Crystal record: BaPd2PGe (P4mm)

This crystal was modelled from BaPd2PAs (P4mm; itself made from BaPd2As2 by substitution) by replacing As by Ge.

VASP relaxed the cell in PBEsol, with PBE PAW potentials (P, Ge_d, Pd, Ba_sv), a 500 eV cutoff, Gaussian smearing of 0.1 eV. A copy was also relaxed with the machine-learned potential PET-MAD-S 1.6, SCAN (VASP) and rVV10 (Quantum ESPRESSO).

Computing times, on virtual CPUs of a shared server
Method | k-points | One run
PBEsol (VASP) | 8×8×6 | not given
rVV10 (Quantum ESPRESSO) | 8×8×6 | 1.7 min on 4 CPUs
SCAN (VASP) | 8×8×6 | not given
PET-MAD-S 1.6 | n/a | under 1 s on 1 CPU
One run is the wall time to compute the 5-atom cell from scratch, at fixed geometry with those k-points, plus any analysis of its bands, orbitals and charges, which differs between methods.

The density of states is a broadened average over interpolated bands, and can be 20% or more from the value at the Fermi level itself. The formation energy's elemental references include orthorhombic P.

data_BaPd2PGe
_symmetry_space_group_name_H-M 'P4mm'
_symmetry_Int_Tables_number 99
_cell_length_a 4.345
_cell_length_b 4.345
_cell_length_c 5.212
_cell_angle_alpha 90
_cell_angle_beta 90
_cell_angle_gamma 90
loop_
_atom_site_label
_atom_site_fract_x
_atom_site_fract_y
_atom_site_fract_z
P1 0.5 0.5 0.7544
Ge1 0.5 0.5 0.2471
Pd1 0 0.5 0.5049
Ba1 0 0 0.9888

Property | PBEsol | PET-MAD-S 1.6 | SCAN | rVV10
Formation energy (eV/atom) | −0.722 | −0.778 | −0.766 | −0.672
Volume per atom (Å³) | 19.68 | 20.34 | 20.27 | 21.13
Bulk modulus (GPa) | 88 | 72 | n/a | n/a
Density of states at E_F (states/eV per atom) | 0.44 | n/a | 0.34 | 0.42
Shear modulus (GPa) | 45 | 40 | n/a | n/a
Highest phonon at Γ (cm⁻¹) | 261 | 229 | n/a | n/a

It has no band gap in PBEsol.

At 0 K, PBEsol finds no imaginary vibration at the zone centre.